Computed properties of AuAgBr6 (R-3)

AuAgBr6 was built from AuAgF6 (R-3) by replacing F by Br.

HSE06: hybrid DFT (our DFT code), gave the structure
r2SCAN: meta-GGA DFT (our DFT code), relaxed for itself
PET-MAD-S 1.6: machine-learned potential, relaxed for itself
r2SCAN+rVV10: meta-GGA DFT (VASP), at the HSE06 geometry

Computing times, on virtual CPUs of a shared AMD EPYC server
Method | k-points | One run
HSE06 (our DFT code) | 5×5×5 | 37 s on 4 CPUs
r2SCAN (our DFT code) | 5×5×5 | 52 s on 1 CPU
r2SCAN+rVV10 (VASP) | 5×5×5 | not given
HISS (our DFT code) | 3×3×3 | 46 s on 1 CPU
PET-MAD-S 1.6 | n/a | under 1 s on 1 CPU
One run is the wall time to compute the 8-atom cell from scratch, at fixed geometry with those k-points, plus any analysis of its bands, orbitals and charges, which differs between methods. Semilocal runs correct the energies, forces and stresses of HISS (our DFT code) for a coarse k-mesh, and a single run's time leaves them out.

The formation energy's elemental references include the Br2 molecule.

data_AuAgBr6
_symmetry_space_group_name_H-M 'R-3'
_symmetry_Int_Tables_number 148
_cell_length_a 6.771
_cell_length_b 6.771
_cell_length_c 17.932
_cell_angle_alpha 90
_cell_angle_beta 90
_cell_angle_gamma 120
loop_
_atom_site_label
_atom_site_fract_x
_atom_site_fract_y
_atom_site_fract_z
Br1 0.0298 0.3637 0.247
Ag1 0 0 0
Au1 0 0 0.5

Ag has 6 Br at 2.82 Å; Au has 6 Br at 2.51 Å.

Band gap (eV): HSE06 gives 1.00, r2SCAN gives 0.24, r2SCAN+rVV10 gives 0.38
Formation energy (eV/atom): HSE06 gives −0.088, r2SCAN gives −0.258, PET-MAD-S 1.6 gives −0.255
Volume per atom (Å³): HSE06 gives 29.67, r2SCAN gives 28.88, PET-MAD-S 1.6 gives 28.77
Highest TO phonon at Γ (cm⁻¹): HSE06 gives 221, r2SCAN gives 204, PET-MAD-S 1.6 gives 202

The hybrid HISS in our DFT code disagrees on the band gap, giving 1.45 eV. LDA in the program Quantum ESPRESSO disagrees on the volume per atom, giving 25.39 Å³.

At 0 K, HSE06 finds no imaginary vibration at the zone centre, though PET-MAD-S 1.6 finds almost no stiffness against one strain.